Relaxed structures: La2O3

One point defect at a time was put into La2O3: O vacancy; La vacancy. The perfect cell has 30 atoms. Its lattice was held, and the atoms relaxed.

A neutral O vacancy in La2O3 (P6/mmm), 30-atom cell, spin-polarized, relaxed in PBE (VASP):
{"group": "C2/m", "cell": {"a": 14.6, "b": 11.027, "c": 9.148, "beta": 110.05}, "sites": [["La", "8j", 0.0838, 0.334, 0.4182], ["La", "8j", 0.0857, 0.1744, 0.9137], ["La", "8j", 0.2496, 0.3341, 0.2523], ["O", "2d", 0, 0.5, 0.5], ["O", "4e", 0.25, 0.25, 0], ["O", "4f", 0.25, 0.25, 0.5], ["O", "4i", 0.1637, 0, 0.8342], ["O", "4i", 0.166, 0.5, 0.3323], ["O", "8j", 0.0827, 0.2455, 0.1651], ["O", "8j", 0.0844, 0.252, 0.6689]]}

A neutral La vacancy in La2O3 (P6/mmm), 30-atom cell, spin-polarized, relaxed in PBE (VASP):
{"group": "R32", "cell": {"a": 11.027, "c": 19.708}, "sites": [["La", "3a", 0, 0, 0], ["La", "6c", 0, 0, 0.1732], ["La", "6c", 0, 0, 0.3512], ["La", "9d", 0, 0.3272, 0], ["La", "9e", 0, 0.314, 0.5], ["O", "18f", 0.0015, 0.1697, 0.2494], ["O", "18f", 0.0024, 0.1647, 0.0849], ["O", "18f", 0.0036, 0.1804, 0.5907]]}
